Relaxed structures: RhCoAl2

In RhCoAl2, every Co atom was replaced by Ni, Ru or Ir. Each began in the structure of RhCoAl2, and the atoms and the lattice relaxed within its symmetry.

RhCoAl2 (Fm-3m), relaxed in BEEF-vdW (VASP):
{"group": "Fm-3m", "cell": {"a": 5.881}, "sites": [["Al", "8c", 0.25, 0.25, 0.25], ["Co", "4a", 0, 0, 0], ["Rh", "4b", 0, 0, 0.5]]}

RhNiAl2 (Fm-3m), relaxed in BEEF-vdW (VASP):
{"group": "Fm-3m", "cell": {"a": 5.932}, "sites": [["Al", "8c", 0.25, 0.25, 0.25], ["Ni", "4a", 0, 0, 0], ["Rh", "4b", 0, 0, 0.5]]}

RhNiAl2 (Fm-3m), relaxed in r2SCAN+rVV10 (VASP):
{"group": "Fm-3m", "cell": {"a": 5.858}, "sites": [["Al", "8c", 0.25, 0.25, 0.25], ["Ni", "4a", 0, 0, 0], ["Rh", "4b", 0, 0, 0.5]]}

RhRuAl2 (Fm-3m), relaxed in LDA (VASP):
{"group": "Fm-3m", "cell": {"a": 5.903}, "sites": [["Al", "8c", 0.25, 0.25, 0.25], ["Rh", "4b", 0, 0, 0.5], ["Ru", "4a", 0, 0, 0]]}

RhRuAl2 (Fm-3m), relaxed in BEEF-vdW (VASP):
{"group": "Fm-3m", "cell": {"a": 6.008}, "sites": [["Al", "8c", 0.25, 0.25, 0.25], ["Rh", "4b", 0, 0, 0.5], ["Ru", "4a", 0, 0, 0]]}

RhRuAl2 (Fm-3m), relaxed in r2SCAN+rVV10 (VASP):
{"group": "Fm-3m", "cell": {"a": 5.947}, "sites": [["Al", "8c", 0.25, 0.25, 0.25], ["Rh", "4b", 0, 0, 0.5], ["Ru", "4a", 0, 0, 0]]}

RhIrAl2 (Fm-3m), relaxed in LDA (VASP):
{"group": "Fm-3m", "cell": {"a": 5.934}, "sites": [["Al", "8c", 0.25, 0.25, 0.25], ["Ir", "4a", 0, 0, 0], ["Rh", "4b", 0, 0, 0.5]]}

RhIrAl2 (Fm-3m), relaxed in BEEF-vdW (VASP):
{"group": "Fm-3m", "cell": {"a": 6.031}, "sites": [["Al", "8c", 0.25, 0.25, 0.25], ["Ir", "4a", 0, 0, 0], ["Rh", "4b", 0, 0, 0.5]]}

RhIrAl2 (Fm-3m), relaxed in r2SCAN+rVV10 (VASP):
{"group": "Fm-3m", "cell": {"a": 5.967}, "sites": [["Al", "8c", 0.25, 0.25, 0.25], ["Ir", "4a", 0, 0, 0], ["Rh", "4b", 0, 0, 0.5]]}

RhRuAl2 (Fm-3m), held on the lattice of RhCoAl2, relaxed in r2SCAN (VASP):
{"group": "Fm-3m", "cell": {"a": 5.817}, "sites": [["Al", "8c", 0.25, 0.25, 0.25], ["Rh", "4b", 0, 0, 0.5], ["Ru", "4a", 0, 0, 0]]}

RhRuAl2 (Fm-3m), held on the lattice of RhCoAl2, relaxed in PBEsol (Quantum ESPRESSO):
{"group": "Fm-3m", "cell": {"a": 5.81}, "sites": [["Al", "8c", 0.25, 0.25, 0.25], ["Rh", "4b", 0, 0, 0.5], ["Ru", "4a", 0, 0, 0]]}

RhRuAl2 (Fm-3m), held on the lattice of RhCoAl2, relaxed in LDA (VASP):
{"group": "Fm-3m", "cell": {"a": 5.769}, "sites": [["Al", "8c", 0.25, 0.25, 0.25], ["Rh", "4b", 0, 0, 0.5], ["Ru", "4a", 0, 0, 0]]}

RhRuAl2 (Fm-3m), held on the lattice of RhCoAl2, relaxed in BEEF-vdW (VASP):
{"group": "Fm-3m", "cell": {"a": 5.881}, "sites": [["Al", "8c", 0.25, 0.25, 0.25], ["Rh", "4b", 0, 0, 0.5], ["Ru", "4a", 0, 0, 0]]}

RhRuAl2 (Fm-3m), held on the lattice of RhCoAl2, relaxed in r2SCAN+rVV10 (VASP):
{"group": "Fm-3m", "cell": {"a": 5.81}, "sites": [["Al", "8c", 0.25, 0.25, 0.25], ["Rh", "4b", 0, 0, 0.5], ["Ru", "4a", 0, 0, 0]]}
